Crystal record: MgNiGa4 (I4/mcm)

The starting structure is that of MgRuSn4 (I4/mcm), with Ru replaced by Ni, and Sn replaced by Ga.

Method
VASP relaxed the atoms and the lattice in PBE, with PBE PAW potentials (Mg, Ni_pv, Ga_d), a 520 eV cutoff, Gaussian smearing of 0.1 eV and 6×6×6 k-points along the computed cell's own vectors. The spins are collinear and spin–orbit coupling is left out, so no moment has an orbital part. An atom's moment is the part within a sphere round it, so the atoms' moments needn't add up to the cell's.

Computing times, on virtual CPUs of a shared server
Method | k-points | Work | Runs | Total CPU time
PBE (VASP) | 6×6×6 | 1 cell of 12 atoms, relaxed | 6 | 2.3 h
A total includes any relaxation, mostly from another method's geometry, and further runs for band edges, spin states, other properties or references, whose cells and meshes can differ.

The PBE formation energy is against the pure elements, each relaxed by the same method, and has no fitted corrections. In a test on known compounds, such values lay typically 0.05 eV per atom from measured enthalpies, and over 0.18 in one case of ten. It doesn't show whether the crystal is stable against other compounds.

Structure
The crystal is tetragonal, I4/mcm (No. 140), with a = 6.266 Å, c = 10.376 Å. These and the sites are of the conventional cell, and the computed one has 12 atoms.

Element | Site | Position | Spin moment in PBE (μB)
Mg | 4c | 0, 0, 0 | 0.00
Ni | 4a | 0, 0, 1/4 | 0.00
Ga | 16l | 0.3470, 0.1530, 0.1480 | 0.00

Results
Property | Method and value
Net spin moment of the 12-atom cell | PBE gives 0.00 μB
Formation energy | PBE gives −0.189 eV/atom
Volume | PBE gives 16.98 Å³ per atom

In PBE the state given has no atom with a moment of 0.1 μB or more, and no gap or one of under 0.1 eV. Its spins started with sizes of 1.5 μB on Ni. The crystal was first relaxed from a start with parallel spins, and two other patterns of signs were then tried at that geometry. Both ended with much the same moments as the first. An order that wasn't tried may lie lower. The relaxation kept the symmetry of the atoms and their starting spins. Any distortions of under 0.02 Å were then averaged out.